Crystal record: CsBaHgBi (F-43m)

This crystal was modelled from RbBaHgBi (F-43m) by replacing Rb by Cs.

Our DFT code relaxed the cell in HSE06, with our DFT code's soft PAW datasets, plane waves to 420 eV, Gaussian smearing of 0.02 eV. That geometry also served for RPA@r2SCAN (VASP). A copy was also relaxed with r2SCAN (our DFT code) and the machine-learned potential PET-MAD-S 1.6.

Computing times, on virtual CPUs of a shared AMD EPYC server
Method | k-points | One run
HSE06 (our DFT code) | 6×6×6 | 36 s on 4 CPUs
HSE06 (VASP) | 3×3×3 | not given
r2SCAN (our DFT code) | 6×6×6 | 28 s on 1 CPU
TPSS (VASP) | 6×6×6 | not given
TM (VASP) | 6×6×6 | not given
RPA@r2SCAN (VASP) | n/a | not given
PET-MAD-S 1.6 | n/a | under 1 s on 1 CPU
One run is the wall time to compute the 4-atom cell from scratch, at fixed geometry with those k-points, plus any analysis of its bands, orbitals and charges, which differs between methods. Semilocal runs correct the energies, forces and stresses of HSE06 (VASP) for a coarse k-mesh, and a single run's time leaves them out. The RPA's time for a cell covers about twenty starts of its program, on the primitive cell and several k-meshes, which count as one run.

Spin-orbit coupling is left out of the properties listed below, though the crystal holds Bi and Hg. The RPA's numerical error is about 5 meV per atom in a crystal with a clear gap and 15 in one without, or at times three times that, so it doesn't resolve smaller differences.

The crystal is cubic (F-43m). Its primitive cell in POSCAR format:
CsBaHgBi
1.0
0 4.3812 4.3812
4.3812 0 4.3812
4.3812 4.3812 0
Cs Ba Hg Bi
1 1 1 1
Direct
0 0 0
0.5 0.5 0.5
0.75 0.75 0.75
0.25 0.25 0.25

Property | HSE06 | r2SCAN | RPA@r2SCAN | PET-MAD-S 1.6
Band gap (eV) | 0.99 | 0.85 | n/a | n/a
Formation energy (eV/atom) | −0.617 | −0.684 | −0.652 | −0.691
Volume per atom (Å³) | 42.05 | 41.65 | n/a | 42.05
Bulk modulus (GPa) | n/a | n/a | n/a | 22
Harmonic-mean electron mass (m_e) | 0.183 | 0.192 | n/a | n/a
Harmonic-mean hole mass (m_e) | 0.38 | 0.37 | n/a | n/a

In HSE06 the gap is indirect. WC in the program GPAW disagrees on the band gap, giving 0.52 eV. PBEsol in our DFT code disagrees on the band gap, giving 0.54 eV.

At 0 K, PBEsol in our DFT code finds no imaginary vibration at the zone centre, though PET-MAD-S 1.6 finds a vibration that is very soft or unstable.